Relaxed structures: BaMgAu2

In BaMgAu2, every Au atom was replaced by Cu or Ag. Each began in the structure of BaMgAu2, and the atoms and the lattice relaxed within its symmetry.

BaMgAu2 (R-3m), relaxed in BEEF-vdW (VASP):
{"group": "R-3m", "cell": {"a": 4.818, "c": 16.788}, "sites": [["Au", "6c", 0, 0, 0.2079], ["Ba", "3a", 0, 0, 0], ["Mg", "3b", 0, 0, 0.5]]}

BaMgAu2 (R-3m), relaxed in LDA (VASP):
{"group": "R-3m", "cell": {"a": 4.635, "c": 16.194}, "sites": [["Au", "6c", 0, 0, 0.2029], ["Ba", "3a", 0, 0, 0], ["Mg", "3b", 0, 0, 0.5]]}

BaMgAu2 (R-3m), relaxed in r2SCAN+SOC (our DFT code):
{"group": "R-3m", "cell": {"a": 4.695, "c": 16.826}, "sites": [["Au", "6c", 0, 0, 0.2014], ["Ba", "3a", 0, 0, 0], ["Mg", "3b", 0, 0, 0.5]]}

BaMgAu2 (R-3m), relaxed in HSE12s (our DFT code):
{"group": "R-3m", "cell": {"a": 4.778, "c": 16.721}, "sites": [["Au", "6c", 0, 0, 0.2], ["Ba", "3a", 0, 0, 0], ["Mg", "3b", 0, 0, 0.5]]}

BaMgAu2 (R-3m), relaxed in HSE06 (our DFT code):
{"group": "R-3m", "cell": {"a": 4.774, "c": 16.669}, "sites": [["Au", "6c", 0, 0, 0.2003], ["Ba", "3a", 0, 0, 0], ["Mg", "3b", 0, 0, 0.5]]}

BaMgCu2 (R-3m), relaxed in BEEF-vdW (VASP):
{"group": "R-3m", "cell": {"a": 4.629, "c": 16.633}, "sites": [["Ba", "3a", 0, 0, 0], ["Cu", "6c", 0, 0, 0.1933], ["Mg", "3b", 0, 0, 0.5]]}

BaMgCu2 (R-3m), relaxed in LDA (VASP):
{"group": "R-3m", "cell": {"a": 4.448, "c": 16.003}, "sites": [["Ba", "3a", 0, 0, 0], ["Cu", "6c", 0, 0, 0.1885], ["Mg", "3b", 0, 0, 0.5]]}

BaMgCu2 (R-3m), relaxed in HSE12s (our DFT code):
{"group": "R-3m", "cell": {"a": 4.633, "c": 16.846}, "sites": [["Ba", "3a", 0, 0, 0], ["Cu", "6c", 0, 0, 0.1893], ["Mg", "3b", 0, 0, 0.5]]}

BaMgAg2 (R-3m), relaxed in PBEsol (our DFT code):
{"group": "R-3m", "cell": {"a": 4.778, "c": 16.623}, "sites": [["Ag", "6c", 0, 0, 0.1971], ["Ba", "3a", 0, 0, 0], ["Mg", "3b", 0, 0, 0.5]]}

BaMgAg2 (R-3m), relaxed in BEEF-vdW (VASP):
{"group": "R-3m", "cell": {"a": 4.926, "c": 16.937}, "sites": [["Ag", "6c", 0, 0, 0.2023], ["Ba", "3a", 0, 0, 0], ["Mg", "3b", 0, 0, 0.5]]}

BaMgAg2 (R-3m), relaxed in LDA (VASP):
{"group": "R-3m", "cell": {"a": 4.706, "c": 16.379}, "sites": [["Ag", "6c", 0, 0, 0.1973], ["Ba", "3a", 0, 0, 0], ["Mg", "3b", 0, 0, 0.5]]}

BaMgAg2 (R-3m), relaxed in r2SCAN+SOC (our DFT code):
{"group": "R-3m", "cell": {"a": 4.823, "c": 17.047}, "sites": [["Ag", "6c", 0, 0, 0.196], ["Ba", "3a", 0, 0, 0], ["Mg", "3b", 0, 0, 0.5]]}

BaMgAg2 (R-3m), relaxed in HSE12s (our DFT code):
{"group": "R-3m", "cell": {"a": 4.891, "c": 17.169}, "sites": [["Ag", "6c", 0, 0, 0.196], ["Ba", "3a", 0, 0, 0], ["Mg", "3b", 0, 0, 0.5]]}

BaMgAg2 (R-3m), relaxed in HSE06 (our DFT code):
{"group": "R-3m", "cell": {"a": 4.877, "c": 17.122}, "sites": [["Ag", "6c", 0, 0, 0.1959], ["Ba", "3a", 0, 0, 0], ["Mg", "3b", 0, 0, 0.5]]}

BaMgCu2 (R-3m), held on the lattice of BaMgAu2, relaxed in r2SCAN (our DFT code):
{"group": "R-3m", "cell": {"a": 4.716, "c": 16.798}, "sites": [["Ba", "3a", 0, 0, 0], ["Cu", "6c", 0, 0, 0.186], ["Mg", "3b", 0, 0, 0.5]]}

BaMgCu2 (R-3m), held on the lattice of BaMgAu2, relaxed in PBEsol (our DFT code):
{"group": "R-3m", "cell": {"a": 4.689, "c": 16.397}, "sites": [["Ba", "3a", 0, 0, 0], ["Cu", "6c", 0, 0, 0.1869], ["Mg", "3b", 0, 0, 0.5]]}

BaMgCu2 (R-3m), held on the lattice of BaMgAu2, relaxed in BEEF-vdW (VASP):
{"group": "R-3m", "cell": {"a": 4.817, "c": 16.787}, "sites": [["Ba", "3a", 0, 0, 0], ["Cu", "6c", 0, 0, 0.1924], ["Mg", "3b", 0, 0, 0.5]]}

BaMgCu2 (R-3m), held on the lattice of BaMgAu2, relaxed in LDA (VASP):
{"group": "R-3m", "cell": {"a": 4.635, "c": 16.197}, "sites": [["Ba", "3a", 0, 0, 0], ["Cu", "6c", 0, 0, 0.1867], ["Mg", "3b", 0, 0, 0.5]]}

BaMgCu2 (R-3m), held on the lattice of BaMgAu2, relaxed in r2SCAN+SOC (our DFT code):
{"group": "R-3m", "cell": {"a": 4.697, "c": 16.816}, "sites": [["Ba", "3a", 0, 0, 0], ["Cu", "6c", 0, 0, 0.1861], ["Mg", "3b", 0, 0, 0.5]]}

BaMgCu2 (R-3m), held on the lattice of BaMgAu2, relaxed in HSE12s (our DFT code):
{"group": "R-3m", "cell": {"a": 4.779, "c": 16.715}, "sites": [["Ba", "3a", 0, 0, 0], ["Cu", "6c", 0, 0, 0.1898], ["Mg", "3b", 0, 0, 0.5]]}

BaMgCu2 (R-3m), held on the lattice of BaMgAu2, relaxed in HSE06 (our DFT code):
{"group": "R-3m", "cell": {"a": 4.774, "c": 16.664}, "sites": [["Ba", "3a", 0, 0, 0], ["Cu", "6c", 0, 0, 0.1888], ["Mg", "3b", 0, 0, 0.5]]}
